Relaxed structures: La2ScPd4Sb3

The amount of Ag in La2ScPd4Sb3 was varied, by putting it in place of one Pd atom (site 2 of 3) in cells of 40, 20 and 10 atoms. In each cell the atoms and the lattice relaxed.

La2ScPd4Sb3 (P-4m2), relaxed in PBEsol (our DFT code):
{"group": "P-4m2", "cell": {"a": 4.432, "c": 11.199}, "sites": [["La", "2g", 0, 0.5, 0.2723], ["Pd", "1c", 0.5, 0.5, 0.5], ["Pd", "1d", 0, 0, 0.5], ["Pd", "2g", 0, 0.5, 0.8641], ["Sb", "1b", 0.5, 0.5, 0], ["Sb", "2g", 0, 0.5, 0.6328], ["Sc", "1a", 0, 0, 0]]}

La2ScPd4Sb3 (P-4m2), relaxed in vdW-DF-cx (Quantum ESPRESSO):
{"group": "P-4m2", "cell": {"a": 4.433, "c": 11.244}, "sites": [["La", "2g", 0, 0.5, 0.2719], ["Pd", "1c", 0.5, 0.5, 0.5], ["Pd", "1d", 0, 0, 0.5], ["Pd", "2g", 0, 0.5, 0.8639], ["Sb", "1b", 0.5, 0.5, 0], ["Sb", "2g", 0, 0.5, 0.6331], ["Sc", "1a", 0, 0, 0]]}

La2ScPd4Sb3 (P-4m2), relaxed in SCAN (VASP):
{"group": "P-4m2", "cell": {"a": 4.478, "c": 11.125}, "sites": [["La", "2g", 0, 0.5, 0.2727], ["Pd", "1c", 0.5, 0.5, 0.5], ["Pd", "1d", 0, 0, 0.5], ["Pd", "2g", 0, 0.5, 0.865], ["Sb", "1b", 0.5, 0.5, 0], ["Sb", "2g", 0, 0.5, 0.6321], ["Sc", "1a", 0, 0, 0]]}

La2ScPd4Sb3 (P-4m2), relaxed in HSE06 (our DFT code):
{"group": "P-4m2", "cell": {"a": 4.468, "c": 11.32}, "sites": [["La", "2g", 0, 0.5, 0.2777], ["Pd", "1c", 0.5, 0.5, 0.5], ["Pd", "1d", 0, 0, 0.5], ["Pd", "2g", 0, 0.5, 0.8641], ["Sb", "1b", 0.5, 0.5, 0], ["Sb", "2g", 0, 0.5, 0.6329], ["Sc", "1a", 0, 0, 0]]}

Ag substituting for Pd (site 2 of 3) in La2ScPd4Sb3 (P-4m2), 6.25% Ag, relaxed in r2SCAN (our DFT code):
{"group": "I-4m2", "cell": {"a": 8.936, "c": 22.85}, "sites": [["Ag", "2a", 0, 0, 0], ["La", "8i", 0, 0.2477, 0.3872], ["La", "8i", 0, 0.2519, 0.8852], ["Pd", "2b", 0, 0, 0.5], ["Pd", "4f", 0, 0.5, 0.5005], ["Pd", "8g", 0.2483, 0.2483, 0], ["Pd", "8i", 0, 0.2495, 0.1833], ["Pd", "8i", 0, 0.2511, 0.6812], ["Sb", "8h", 0.2491, 0.2509, 0.75], ["Sb", "8i", 0, 0.2505, 0.5661], ["Sb", "8i", 0, 0.2545, 0.0688], ["Sc", "2c", 0, 0.5, 0.25], ["Sc", "2d", 0, 0.5, 0.75], ["Sc", "4e", 0, 0, 0.2512]]}

Ag substituting for Pd (site 2 of 3) in La2ScPd4Sb3 (P-4m2), 6.25% Ag, relaxed in PBEsol (our DFT code):
{"group": "I-4m2", "cell": {"a": 8.839, "c": 22.606}, "sites": [["Ag", "2a", 0, 0, 0], ["La", "8i", 0, 0.248, 0.386], ["La", "8i", 0, 0.2514, 0.8845], ["Pd", "2b", 0, 0, 0.5], ["Pd", "4f", 0, 0.5, 0.5006], ["Pd", "8g", 0.2489, 0.2489, 0], ["Pd", "8i", 0, 0.2495, 0.1828], ["Pd", "8i", 0, 0.2509, 0.6812], ["Sb", "8h", 0.2492, 0.2508, 0.75], ["Sb", "8i", 0, 0.2504, 0.5662], ["Sb", "8i", 0, 0.2546, 0.0684], ["Sc", "2c", 0, 0.5, 0.25], ["Sc", "2d", 0, 0.5, 0.75], ["Sc", "4e", 0, 0, 0.251]]}

Ag substituting for Pd (site 2 of 3) in La2ScPd4Sb3 (P-4m2), 6.25% Ag, relaxed in HSE06 (our DFT code):
{"group": "I-4m2", "cell": {"a": 8.912, "c": 22.867}, "sites": [["Ag", "2a", 0, 0, 0], ["La", "8i", 0, 0.2476, 0.3892], ["La", "8i", 0, 0.2523, 0.8869], ["Pd", "2b", 0, 0, 0.5], ["Pd", "4f", 0, 0.5, 0.5003], ["Pd", "8g", 0.2477, 0.2477, 0], ["Pd", "8i", 0, 0.2494, 0.1832], ["Pd", "8i", 0, 0.2513, 0.6808], ["Sb", "8h", 0.2488, 0.2512, 0.75], ["Sb", "8i", 0, 0.2505, 0.5659], ["Sb", "8i", 0, 0.2546, 0.069], ["Sc", "2c", 0, 0.5, 0.25], ["Sc", "2d", 0, 0.5, 0.75], ["Sc", "4e", 0, 0, 0.2515]]}

Ag substituting for Pd (site 2 of 3) in La2ScPd4Sb3 (P-4m2), 12.5% Ag, relaxed in r2SCAN (our DFT code):
{"group": "I-42m", "cell": {"a": 6.312, "c": 23.001}, "sites": [["Ag", "2a", 0, 0, 0], ["La", "8i", 0.2498, 0.2498, 0.8858], ["Pd", "2b", 0, 0, 0.5], ["Pd", "4c", 0, 0.5, 0], ["Pd", "8i", 0.2494, 0.2494, 0.6824], ["Sb", "4d", 0, 0.5, 0.25], ["Sb", "8i", 0.2454, 0.2454, 0.5684], ["Sc", "4e", 0, 0, 0.2498]]}

Ag substituting for Pd (site 2 of 3) in La2ScPd4Sb3 (P-4m2), 12.5% Ag, relaxed in PBEsol (our DFT code):
{"group": "I-42m", "cell": {"a": 6.247, "c": 22.723}, "sites": [["Ag", "2a", 0, 0, 0], ["La", "8i", 0.2496, 0.2496, 0.8847], ["Pd", "2b", 0, 0, 0.5], ["Pd", "4c", 0, 0.5, 0], ["Pd", "8i", 0.2494, 0.2494, 0.6821], ["Sb", "4d", 0, 0.5, 0.25], ["Sb", "8i", 0.2456, 0.2456, 0.568], ["Sc", "4e", 0, 0, 0.2498]]}

Ag substituting for Pd (site 2 of 3) in La2ScPd4Sb3 (P-4m2), 12.5% Ag, relaxed in HSE06 (our DFT code):
{"group": "I-42m", "cell": {"a": 6.293, "c": 23.048}, "sites": [["Ag", "2a", 0, 0, 0], ["La", "8i", 0.2498, 0.2498, 0.8875], ["Pd", "2b", 0, 0, 0.5], ["Pd", "4c", 0, 0.5, 0], ["Pd", "8i", 0.2495, 0.2495, 0.682], ["Sb", "4d", 0, 0.5, 0.25], ["Sb", "8i", 0.2452, 0.2452, 0.5683], ["Sc", "4e", 0, 0, 0.2499]]}

Ag substituting for Pd (site 2 of 3) in La2ScPd4Sb3 (P-4m2), 25% Ag, relaxed in r2SCAN (our DFT code):
10
Lattice="4.4539 0 0 0 4.4539 0 0 0 11.666" pbc="T T T"
Sc 0 0 0
Sb 2.227 2.227 0
Pd 2.227 0 1.572
La 0 2.227 3.125
Sb 2.227 0 4.194
Ag 0 0 5.833
Pd 2.227 2.227 5.833
Sb 0 2.227 7.472
La 2.227 0 8.541
Pd 0 2.227 10.094

Ag substituting for Pd (site 2 of 3) in La2ScPd4Sb3 (P-4m2), 25% Ag, relaxed in PBEsol (our DFT code):
10
Lattice="4.4116 0 0 0 4.4116 0 0 0 11.4896" pbc="T T T"
Sc 0 0 0
Sb 2.206 2.206 0
Pd 2.206 0 1.551
La 0 2.206 3.055
Sb 2.206 0 4.143
Ag 0 0 5.745
Pd 2.206 2.206 5.745
Sb 0 2.206 7.346
La 2.206 0 8.435
Pd 0 2.206 9.938

Ag substituting for Pd (site 2 of 3) in La2ScPd4Sb3 (P-4m2), 25% Ag, relaxed in vdW-DF-cx (Quantum ESPRESSO):
10
Lattice="4.4101 0 0 0 4.4101 0 0 0 11.5468" pbc="T T T"
Sc 0 0 0
Sb 2.205 2.205 0
Pd 2.205 0 1.566
La 0 2.205 3.07
Sb 2.205 0 4.163
Ag 0 0 5.773
Pd 2.205 2.205 5.773
Sb 0 2.205 7.384
La 2.205 0 8.477
Pd 0 2.205 9.98

Ag substituting for Pd (site 2 of 3) in La2ScPd4Sb3 (P-4m2), 25% Ag, relaxed in SCAN (VASP):
10
Lattice="4.4553 0 0 0 4.4553 0 0 0 11.4306" pbc="T T T"
Sc 0 0 0
Sb 2.228 2.228 0
Pd 2.228 0 1.532
La 0 2.228 3.043
Sb 2.228 0 4.125
Ag 0 0 5.715
Pd 2.228 2.228 5.715
Sb 0 2.228 7.306
La 2.228 0 8.387
Pd 0 2.228 9.898

Ag substituting for Pd (site 2 of 3) in La2ScPd4Sb3 (P-4m2), 25% Ag, relaxed in HSE06 (our DFT code):
10
Lattice="4.4372 0 0 0 4.4372 0 0 0 11.7074" pbc="T T T"
Sc 0 0 0
Sb 2.219 2.219 0
Pd 2.219 0 1.588
La 0 2.219 3.172
Sb 2.219 0 4.206
Ag 0 0 5.854
Pd 2.219 2.219 5.854
Sb 0 2.219 7.502
La 2.219 0 8.535
Pd 0 2.219 10.12
